Relaxed structures: AgC4N3

In AgC4N3, one Ag atom in 4 was replaced by Rh or Hf. All runs used one cell of 32 atoms, in which the atoms and the lattice relaxed.

Hf substituting for Ag in AgC4N3 (Ima2), 1 in 4, spin-polarized, relaxed in rVV10:
32
Lattice="0 0.3209 5.7906 -8.1498 0 0 0 -10.9993 -0.637" pbc="T T T"
C -6.112 -5.594 -0.304
Ag -6.112 -1.604 -0.057
C -2.037 -5.325 0.001
C -6.112 -6.804 0.425
N -2.037 -10.423 0.57
N -3.834 -7.967 0.552
N -0.241 -7.967 0.552
C -7.318 -7.481 0.566
C -4.906 -7.481 0.566
C -2.037 -4.116 0.698
C -3.266 -3.591 1.144
C -0.809 -3.591 1.144
N -7.907 -3.204 1.485
N -4.318 -3.204 1.485
N -6.112 0.01 1.452
C -6.112 -10.365 1.805
C -2.037 -0.127 2.153
Ag -2.037 -7.265 2.52
Ag -6.112 -3.285 2.869
C -6.112 -9.684 3.04
C -2.037 -0.936 3.29
C -7.343 -9.401 3.657
C -4.882 -9.401 3.657
C -3.264 -1.292 3.882
C -0.811 -1.292 3.882
N -3.813 -9.122 4.064
N -0.262 -9.122 4.064
N -7.914 -1.571 4.326
N -4.311 -1.571 4.326
N -6.112 -4.314 4.816
Hf -2.037 -8.238 5.185
N -2.037 -6.049 5.229
